Relaxed structures: CdSnO2

Hydrostatic pressure was applied to CdSnO2. The atoms and the lattice relaxed at each pressure.

CdSnO2 (P21/m), at 3 GPa, relaxed in PBE+D3(BJ) (VASP):
{"group": "P2_1/m", "cell": {"a": 5.024, "b": 3.431, "c": 7.701, "beta": 99.11}, "sites": [["Cd", "2e", 0.4432, 0.25, 0.6789], ["O", "2e", 0.1605, 0.75, 0.1002], ["O", "2e", 0.294, 0.25, 0.3892], ["Sn", "2e", 0.0315, 0.75, 0.8081]]}

CdSnO2 (P21/m), at 6 GPa, relaxed in PBE+D3(BJ) (VASP):
{"group": "P2_1/m", "cell": {"a": 4.99, "b": 3.361, "c": 7.593, "beta": 98.18}, "sites": [["Cd", "2e", 0.444, 0.25, 0.6825], ["O", "2e", 0.1671, 0.75, 0.0983], ["O", "2e", 0.2882, 0.25, 0.3932], ["Sn", "2e", 0.0318, 0.75, 0.8056]]}

CdSnO2 (P21/m), at 9 GPa, relaxed in PBE+D3(BJ) (VASP):
{"group": "P2_1/m", "cell": {"a": 5.008, "b": 3.31, "c": 7.377, "beta": 96.31}, "sites": [["Cd", "2e", 0.4544, 0.25, 0.69], ["O", "2e", 0.1683, 0.75, 0.0971], ["O", "2e", 0.2797, 0.25, 0.3998], ["Sn", "2e", 0.0333, 0.75, 0.7989]]}

CdSnO2 (P21/m), at 12 GPa, relaxed in PBE+D3(BJ) (VASP):
{"group": "P2_1/m", "cell": {"a": 5.53, "b": 3.119, "c": 6.143, "beta": 97.61}, "sites": [["Cd", "2e", 0.468, 0.75, 0.768], ["O", "2e", 0.1122, 0.75, 0.8772], ["O", "2e", 0.2021, 0.25, 0.5293], ["Sn", "2e", 0.0982, 0.75, 0.2703]]}
